Relaxed structures: PdSb

The crystal structure of PdSb was changed from P63/mmc to rocksalt, wurtzite or zinc blende. The composition was held, and the atoms and the lattice relaxed within each structure's symmetry.

PdSb (Fm-3m), unstable to distortion according to a learned potential, relaxed in PBE (VASP):
{"group": "Fm-3m", "cell": {"a": 5.549}, "sites": [["Pd", "4a", 0, 0, 0], ["Sb", "4b", 0, 0, 0.5]]}

PdSb (Fm-3m), unstable to distortion according to a learned potential, relaxed in LAK (VASP):
{"group": "Fm-3m", "cell": {"a": 5.662}, "sites": [["Pd", "4a", 0, 0, 0], ["Sb", "4b", 0, 0, 0.5]]}

PdSb (P63/mmc), started as wurtzite, unstable to distortion according to a learned potential, relaxed in PBE (VASP):
{"group": "P6_3/mmc", "cell": {"a": 4.634, "c": 5.434}, "sites": [["Pd", "2d", "1/3", "2/3", 0.75], ["Sb", "2c", "1/3", "2/3", 0.25]]}

PdSb (P63/mmc), started as wurtzite, unstable to distortion according to a learned potential, relaxed in LAK (VASP):
{"group": "P6_3/mmc", "cell": {"a": 4.737, "c": 5.486}, "sites": [["Pd", "2d", "1/3", "2/3", 0.75], ["Sb", "2c", "1/3", "2/3", 0.25]]}

PdSb (F-43m), unstable to distortion according to a learned potential, relaxed in PBE (VASP):
{"group": "F-43m", "cell": {"a": 6.01}, "sites": [["Pd", "4a", 0, 0, 0], ["Sb", "4d", 0.25, 0.25, 0.75]]}

PdSb (F-43m), unstable to distortion according to a learned potential, relaxed in LAK (VASP):
{"group": "F-43m", "cell": {"a": 6.119}, "sites": [["Pd", "4a", 0, 0, 0], ["Sb", "4d", 0.25, 0.25, 0.75]]}
